Relaxed structures: BaH2

In BaH2, one Ba atom in 16 was replaced by K or Sr. All runs used one cell of 48 atoms, in which the atoms and the lattice relaxed.

K substituting for Ba in BaH2 (Fm-3m), 1 in 16, spin-polarized, relaxed in PBEsol (VASP):
{"group": "Im-3m", "cell": {"a": 12.563}, "sites": [["Ba", "6b", 0, 0, 0.5], ["Ba", "24h", 0, 0.2488, 0.2488], ["H", "16f", 0.132, 0.132, 0.132], ["H", "48k", 0.1237, 0.3753, 0.3753], ["K", "2a", 0, 0, 0]]}

Sr substituting for Ba in BaH2 (Fm-3m), 1 in 16, relaxed in PBEsol (VASP):
{"group": "Im-3m", "cell": {"a": 12.486}, "sites": [["Ba", "6b", 0, 0, 0.5], ["Ba", "24h", 0, 0.2483, 0.2483], ["H", "16f", 0.1199, 0.1199, 0.1199], ["H", "48k", 0.1253, 0.3744, 0.3744], ["Sr", "2a", 0, 0, 0]]}
